Fe3Co3S8 (R-3m)

The starting structure is that of Fe3O4 (Fd-3m), with O replaced by S and half of the Fe replaced by Co in one ordered arrangement.

Structure relaxed by PBE in the program VASP. Relaxed separately: the machine-learned potential SevenNet-0.

Computing times, on virtual CPUs of a shared server
Method | k-points | One run
PBE (VASP) | 6×6×6 | 3.8 min on 6 CPUs
SevenNet-0 | n/a | under 1 s on 1 CPU
One run is the wall time to compute the 14-atom cell from scratch, at fixed geometry with those k-points, plus any analysis of its bands, orbitals and charges, which differs between methods.

A machine-learned potential finds that this structure, once disturbed, distorts and gains at least 10 meV per atom. The density of states is a broadened average over interpolated bands, and can be 20% or more from the value at the Fermi level itself. The formation energy's elemental references include the S8 molecule. The spins were started parallel, and another order may lie lower.

Property | PBE | SevenNet-0
Formation energy (eV/atom) | −0.415 | −0.432
Spin moment per atom (μB) | 0.24 | n/a
Volume per atom (Å³) | 14.56 | 14.81
Bulk modulus (GPa) | n/a | 124
Density of states within 0.4 eV of E_F (states/eV per atom) | 0.82 | n/a

It has no band gap in PBE, and the states at the Fermi level are mainly Fe d and Co d.

At 0 K, SevenNet-0 finds it unstable, with imaginary vibration at the zone centre (down to 124i cm⁻¹).

The crystal is trigonal (R-3m). Its primitive cell in fractional coordinates:
a, b, c = 6.702, 6.702, 6.702 Å; α, β, γ = 58.13°, 58.13°, 58.13°
S 0.7417 0.7417 0.2696
S 0.7304 0.2583 0.2583
S 0.2537 0.2537 0.2537
S 0.2696 0.7417 0.7417
S 0.2583 0.7304 0.2583
S 0.7463 0.7463 0.7463
S 0.2583 0.2583 0.7304
S 0.7417 0.2696 0.7417
Fe 0 0.5 0.5
Fe 0.5 0 0.5
Fe 0.5 0.5 0
Co 0.8733 0.8733 0.8733
Co 0.5 0.5 0.5
Co 0.1267 0.1267 0.1267